Crystal record: TiW3C2N2 (P3m1)

The starting structure is that of WN (P-6m2), with 1/4 of the W replaced by Ti and 1/2 of the N replaced by C in one ordered arrangement.

PBEsol: plane-wave DFT (Quantum ESPRESSO), gave the structure
PET-OMAD-S: machine-learned potential, relaxed for itself

Computing times, on virtual CPUs of a shared server
Method | k-points | One run
PBEsol (Quantum ESPRESSO) | 16×16×4 | 2.5 min on 8 CPUs
PET-OMAD-S | n/a | under 1 s on 1 CPU
One run is the wall time to compute the 8-atom cell from scratch, at fixed geometry with those k-points, plus any analysis of its bands, orbitals and charges, which differs between methods.

The density of states is a broadened average over interpolated bands, and can be 20% or more from the value at the Fermi level itself. The formation energy's elemental references include diamond-cubic C. The k-mesh alone can make changes of about 3% in the density of states, so its trend here is hardly resolved.

data_TiW3C2N2
_symmetry_space_group_name_H-M 'P3m1'
_symmetry_Int_Tables_number 156
_cell_length_a 2.882
_cell_length_b 2.882
_cell_length_c 11.219
_cell_angle_alpha 90
_cell_angle_beta 90
_cell_angle_gamma 120
loop_
_atom_site_label
_atom_site_fract_x
_atom_site_fract_y
_atom_site_fract_z
C1 0 0 0.2501
C2 0 0 0.7466
N1 0 0 0.0041
N2 0 0 0.4984
Ti1 0.3333 0.6667 0.8749
W1 0.3333 0.6667 0.1239
W2 0.3333 0.6667 0.374
W3 0.3333 0.6667 0.628

At 0 K, PET-OMAD-S finds no imaginary vibration in a supercell of 32 atoms.

Method | Formation energy (eV/atom) | Volume per atom (Å³) | Bulk modulus (GPa) | Density of states at E_F (states/eV per atom)
PBEsol | −0.617 | 10.09 | n/a | 0.37
PET-OMAD-S | −0.598 | 10.12 | 325 | n/a

It has no band gap in PBEsol, and the states at the Fermi level are mainly Ti d and W d.